Relaxed structures: WSSe

In WSSe, a fraction x of the W atoms was replaced by Nb. Every composition used one cell of 12 atoms with 4 of these sites, and the atoms and the lattice relaxed.

NbSSe (Cm), relaxed in PBE+D3(BJ) (VASP):
{"group": "Cm", "cell": {"a": 24.96, "b": 3.369, "c": 5.826, "beta": 101.38}, "sites": [["Nb", "2a", 0.1285, 0.5, 0.9408], ["Nb", "2a", 0.1287, 0, 0.4608], ["Nb", "2a", 0.3708, 0, 0.0394], ["Nb", "2a", 0.3722, 0.5, 0.5594], ["S", "2a", 0.1911, 0, 0.842], ["S", "2a", 0.308, 0, 0.6559], ["S", "2a", 0.3109, 0.5, 0.1647], ["S", "2a", 0.4358, 0, 0.7715], ["Se", "2a", 0.0566, 0, 0.723], ["Se", "2a", 0.06, 0.5, 0.2238], ["Se", "2a", 0.1967, 0.5, 0.3433], ["Se", "2a", 0.4409, 0.5, 0.2754]]}
